Relaxed structures: HfAuZn2

In HfAuZn2, every Zn atom was replaced by Li, Mg or Cd. Each began in the structure of HfAuZn2, and the atoms and the lattice relaxed within its symmetry.

HfAuZn2 (F-43m), relaxed in vdW-DF3-opt2 (Quantum ESPRESSO):
{"group": "F-43m", "cell": {"a": 6.417}, "sites": [["Au", "4c", 0.25, 0.25, 0.25], ["Hf", "4a", 0, 0, 0], ["Zn", "4b", 0, 0, 0.5], ["Zn", "4d", 0.25, 0.25, 0.75]]}

HfAuZn2 (F-43m), relaxed in SCAN (GPAW):
{"group": "F-43m", "cell": {"a": 6.382}, "sites": [["Au", "4c", 0.25, 0.25, 0.25], ["Hf", "4a", 0, 0, 0], ["Zn", "4b", 0, 0, 0.5], ["Zn", "4d", 0.25, 0.25, 0.75]]}

HfAuLi2 (F-43m), relaxed in PBEsol (GPAW):
{"group": "F-43m", "cell": {"a": 6.405}, "sites": [["Au", "4c", 0.25, 0.25, 0.25], ["Hf", "4a", 0, 0, 0], ["Li", "4b", 0, 0, 0.5], ["Li", "4d", 0.25, 0.25, 0.75]]}

HfAuLi2 (F-43m), relaxed in LDA (VASP):
{"group": "F-43m", "cell": {"a": 6.313}, "sites": [["Au", "4c", 0.25, 0.25, 0.25], ["Hf", "4a", 0, 0, 0], ["Li", "4b", 0, 0, 0.5], ["Li", "4d", 0.25, 0.25, 0.75]]}

HfAuLi2 (F-43m), relaxed in vdW-DF3-opt2 (Quantum ESPRESSO):
{"group": "F-43m", "cell": {"a": 6.406}, "sites": [["Au", "4c", 0.25, 0.25, 0.25], ["Hf", "4a", 0, 0, 0], ["Li", "4b", 0, 0, 0.5], ["Li", "4d", 0.25, 0.25, 0.75]]}

HfAuLi2 (F-43m), relaxed in SCAN (GPAW):
{"group": "F-43m", "cell": {"a": 6.38}, "sites": [["Au", "4c", 0.25, 0.25, 0.25], ["Hf", "4a", 0, 0, 0], ["Li", "4b", 0, 0, 0.5], ["Li", "4d", 0.25, 0.25, 0.75]]}

HfAuLi2 (F-43m), relaxed in HSE06 (our DFT code):
{"group": "F-43m", "cell": {"a": 6.445}, "sites": [["Au", "4c", 0.25, 0.25, 0.25], ["Hf", "4a", 0, 0, 0], ["Li", "4b", 0, 0, 0.5], ["Li", "4d", 0.25, 0.25, 0.75]]}

HfAuMg2 (F-43m), relaxed in PBEsol (GPAW):
{"group": "F-43m", "cell": {"a": 6.699}, "sites": [["Au", "4c", 0.25, 0.25, 0.25], ["Hf", "4a", 0, 0, 0], ["Mg", "4b", 0, 0, 0.5], ["Mg", "4d", 0.25, 0.25, 0.75]]}

HfAuMg2 (F-43m), relaxed in LDA (VASP):
{"group": "F-43m", "cell": {"a": 6.626}, "sites": [["Au", "4c", 0.25, 0.25, 0.25], ["Hf", "4a", 0, 0, 0], ["Mg", "4b", 0, 0, 0.5], ["Mg", "4d", 0.25, 0.25, 0.75]]}

HfAuMg2 (F-43m), relaxed in vdW-DF3-opt2 (Quantum ESPRESSO):
{"group": "F-43m", "cell": {"a": 6.716}, "sites": [["Au", "4c", 0.25, 0.25, 0.25], ["Hf", "4a", 0, 0, 0], ["Mg", "4b", 0, 0, 0.5], ["Mg", "4d", 0.25, 0.25, 0.75]]}

HfAuMg2 (F-43m), relaxed in SCAN (GPAW):
{"group": "F-43m", "cell": {"a": 6.684}, "sites": [["Au", "4c", 0.25, 0.25, 0.25], ["Hf", "4a", 0, 0, 0], ["Mg", "4b", 0, 0, 0.5], ["Mg", "4d", 0.25, 0.25, 0.75]]}

HfAuMg2 (F-43m), relaxed in HSE06 (our DFT code):
{"group": "F-43m", "cell": {"a": 6.747}, "sites": [["Au", "4c", 0.25, 0.25, 0.25], ["Hf", "4a", 0, 0, 0], ["Mg", "4b", 0, 0, 0.5], ["Mg", "4d", 0.25, 0.25, 0.75]]}

HfAuCd2 (F-43m), relaxed in PBEsol (GPAW):
{"group": "F-43m", "cell": {"a": 6.716}, "sites": [["Au", "4c", 0.25, 0.25, 0.25], ["Cd", "4b", 0, 0, 0.5], ["Cd", "4d", 0.25, 0.25, 0.75], ["Hf", "4a", 0, 0, 0]]}

HfAuCd2 (F-43m), relaxed in LDA (VASP):
{"group": "F-43m", "cell": {"a": 6.658}, "sites": [["Au", "4c", 0.25, 0.25, 0.25], ["Cd", "4b", 0, 0, 0.5], ["Cd", "4d", 0.25, 0.25, 0.75], ["Hf", "4a", 0, 0, 0]]}

HfAuCd2 (F-43m), relaxed in vdW-DF3-opt2 (Quantum ESPRESSO):
{"group": "F-43m", "cell": {"a": 6.764}, "sites": [["Au", "4c", 0.25, 0.25, 0.25], ["Cd", "4b", 0, 0, 0.5], ["Cd", "4d", 0.25, 0.25, 0.75], ["Hf", "4a", 0, 0, 0]]}

HfAuCd2 (F-43m), relaxed in SCAN (GPAW):
{"group": "F-43m", "cell": {"a": 6.72}, "sites": [["Au", "4c", 0.25, 0.25, 0.25], ["Cd", "4b", 0, 0, 0.5], ["Cd", "4d", 0.25, 0.25, 0.75], ["Hf", "4a", 0, 0, 0]]}

HfAuCd2 (F-43m), relaxed in HSE06 (our DFT code):
{"group": "F-43m", "cell": {"a": 6.798}, "sites": [["Au", "4c", 0.25, 0.25, 0.25], ["Cd", "4b", 0, 0, 0.5], ["Cd", "4d", 0.25, 0.25, 0.75], ["Hf", "4a", 0, 0, 0]]}

HfAuLi2 (F-43m), held on the lattice of HfAuZn2, relaxed in r2SCAN (our DFT code):
{"group": "F-43m", "cell": {"a": 6.431}, "sites": [["Au", "4c", 0.25, 0.25, 0.25], ["Hf", "4a", 0, 0, 0], ["Li", "4b", 0, 0, 0.5], ["Li", "4d", 0.25, 0.25, 0.75]]}

HfAuLi2 (F-43m), held on the lattice of HfAuZn2, relaxed in PBEsol (GPAW):
{"group": "F-43m", "cell": {"a": 6.4}, "sites": [["Au", "4c", 0.25, 0.25, 0.25], ["Hf", "4a", 0, 0, 0], ["Li", "4b", 0, 0, 0.5], ["Li", "4d", 0.25, 0.25, 0.75]]}

HfAuLi2 (F-43m), held on the lattice of HfAuZn2, relaxed in LDA (VASP):
{"group": "F-43m", "cell": {"a": 6.332}, "sites": [["Au", "4c", 0.25, 0.25, 0.25], ["Hf", "4a", 0, 0, 0], ["Li", "4b", 0, 0, 0.5], ["Li", "4d", 0.25, 0.25, 0.75]]}

HfAuLi2 (F-43m), held on the lattice of HfAuZn2, relaxed in vdW-DF3-opt2 (Quantum ESPRESSO):
{"group": "F-43m", "cell": {"a": 6.417}, "sites": [["Au", "4c", 0.25, 0.25, 0.25], ["Hf", "4a", 0, 0, 0], ["Li", "4b", 0, 0, 0.5], ["Li", "4d", 0.25, 0.25, 0.75]]}

HfAuLi2 (F-43m), held on the lattice of HfAuZn2, relaxed in SCAN (GPAW):
{"group": "F-43m", "cell": {"a": 6.382}, "sites": [["Au", "4c", 0.25, 0.25, 0.25], ["Hf", "4a", 0, 0, 0], ["Li", "4b", 0, 0, 0.5], ["Li", "4d", 0.25, 0.25, 0.75]]}

HfAuLi2 (F-43m), held on the lattice of HfAuZn2, relaxed in HSE06 (our DFT code):
{"group": "F-43m", "cell": {"a": 6.473}, "sites": [["Au", "4c", 0.25, 0.25, 0.25], ["Hf", "4a", 0, 0, 0], ["Li", "4b", 0, 0, 0.5], ["Li", "4d", 0.25, 0.25, 0.75]]}
